Crystal record: CaPb2Br6 (C2/m)

The starting structure is a calculated one from the Alexandria database (agm005586121).

Our DFT code relaxed the cell in r2SCAN+rVV10, with our DFT code's soft PAW datasets, plane waves to 500 eV, Gaussian smearing of 0.02 eV. That geometry also served for G0W0@r2SCAN (VASP) and MS1 (VASP). A copy was also relaxed with rVV10 (our DFT code).

Computing times, on virtual CPUs of a shared AMD EPYC server
Method | k-points | One run
r2SCAN+rVV10 (our DFT code) | 6×3×6 | 69 s on 1 CPU
r2SCAN+rVV10 (VASP) | 6×3×6 | not given
rVV10 (our DFT code) | 6×3×6 | 46 s on 1 CPU
MS1 (VASP) | 6×3×6 | not given
GLLB-SC (GPAW) | 6×3×6 | not given
sX-LDA (VASP) | 3×2×3 | not given
HSE06 (VASP) | 4×2×4 | not given
G0W0@r2SCAN (VASP) | 4×2×4 | not given
One run is the wall time to compute the 9-atom cell from scratch, at fixed geometry with those k-points, plus any analysis of its bands, orbitals and charges, which differs between methods. Semilocal runs correct the energies, forces and stresses of HSE06 (VASP) for a coarse k-mesh, and a single run's time leaves them out.

The G0W0@r2SCAN k-mesh misses a band edge, which was reached by a step of 0.08 eV along the r2SCAN+rVV10 bands. Spin-orbit coupling is left out of the properties listed below, though the crystal holds Pb. The formation energy's elemental references include the Br2 molecule. MS1 is a meta-GGA “made simple”, with one fitted parameter. MS1 typically makes a semiconductor's gap 0.6 eV too narrow.

Property | Method and value
Band gap (eV) | r2SCAN+rVV10 gives 3.61, G0W0@r2SCAN gives 4.58, rVV10 gives 2.99, MS1 gives 3.62
Formation energy (eV/atom) | r2SCAN+rVV10 gives −1.669, rVV10 gives −1.574
Volume per atom (Å³) | r2SCAN+rVV10 gives 33.27, rVV10 gives 33.86
Bulk modulus (GPa) | rVV10 gives 21
Harmonic-mean electron mass (m_e) | r2SCAN+rVV10 gives 0.547, rVV10 gives 0.522, MS1 gives 0.593
Harmonic-mean hole mass (m_e) | rVV10 gives 1.79, MS1 gives 1.61
Shear modulus (GPa) | rVV10 gives 8

In r2SCAN+rVV10 the gap is indirect; the valence edge is mainly Br p; the conduction edge is mainly Pb p.

At 0 K, rVV10 finds no imaginary vibration at the zone centre.

The crystal is monoclinic, C2/m (No. 12), with a = 17.475 Å, b = 4.350 Å, c = 7.878 Å, β = 90.1°. Its sites are Ca 2a (0, 0, 0); Br 4i (0.8368, 0, 0.005), 4i (0.1551, 0, 0.523), 4i (0.5140, 0, 0.245); Pb 4i (0.6856, 0, 0.275). Ca has 6 Br at 2.85 to 2.92 Å; Pb has 7 Br at 2.97 to 3.39 Å.